Orthorhombic HfTa2TiSi2 from first principles

This crystal was derived from Ta2Si (I4/mcm) by making a 1 + 1 superlattice of Ta and Ti (001) planes, then replacing 50% of the Ti by Hf in an ordered pattern.

How was it computed?
The geometry is from r2SCAN (our DFT code, 500 eV cutoff) under symmetry constraints. Values from the hybrid HSE06 (our DFT code) and the machine-learned potential MACE-MPA-0 follow a separate relaxation.

Computing times, on virtual CPUs of a shared AMD EPYC server
Method | k-points | One run
r2SCAN (our DFT code) | 6×5×5 | 1.9 min on 1 CPU
r2SCAN (VASP) | 6×5×5 | not given
r2SCAN+SOC (our DFT code) | 6×5×5 | 2.4 min on 2 CPUs
HSE03 (our DFT code) | 6×5×5 | 77 s on 6 CPUs
HSE06 (our DFT code) | 6×5×5 | 80 s on 6 CPUs
MACE-MPA-0 | n/a | under 1 s on 1 CPU
One run is the wall time to compute the 12-atom cell from scratch, at fixed geometry with those k-points, plus any analysis of its bands, orbitals and charges, which differs between methods.

HSE06 tends to make a metal's bands too wide and its moments too large, so a GGA is often nearer to measurement. The density of states is a broadened average over interpolated bands, and can be 20% or more from the value at the Fermi level itself.

What does the calculation predict?
Property | r2SCAN | HSE06 | MACE-MPA-0
Formation energy (eV/atom) | −0.694 | −0.733 | −0.623
Volume per atom (Å³) | 16.40 | 16.40 | 16.62
Bulk modulus (GPa) | 185 | 188 | 180
Density of states within 0.4 eV of E_F (states/eV per atom) | 0.53 | 0.43 | n/a
Shear modulus (GPa) | 132 | 136 | 94
Debye temperature from elasticity (K) | 451 | 459 | 384

It has no band gap in r2SCAN, and the states at the Fermi level are mainly Ta d and Ti d. It has none in HSE03 or HSE06 either.

What is known of its stability?
At 0 K, PBEsol in our DFT code finds no imaginary vibration at the zone centre. Its r2SCAN energy of mixing from TaTiSi and HfTaSi in the P4/mbm structure is +3 meV/atom.

Where are the atoms?
data_HfTa2TiSi2
_symmetry_space_group_name_H-M 'Pmc21'
_symmetry_Int_Tables_number 26
_cell_length_a 5.08
_cell_length_b 6.22
_cell_length_c 6.228
_cell_angle_alpha 90
_cell_angle_beta 90
_cell_angle_gamma 90
loop_
_atom_site_label
_atom_site_fract_x
_atom_site_fract_y
_atom_site_fract_z
Si1 0.2528 0.244 0.4971
Hf1 0 0.5973 0.3468
Ta1 0.5 0.0904 0.8378
Ti1 0 0.0876 0.1629
Ta2 0.5 0.4107 0.1584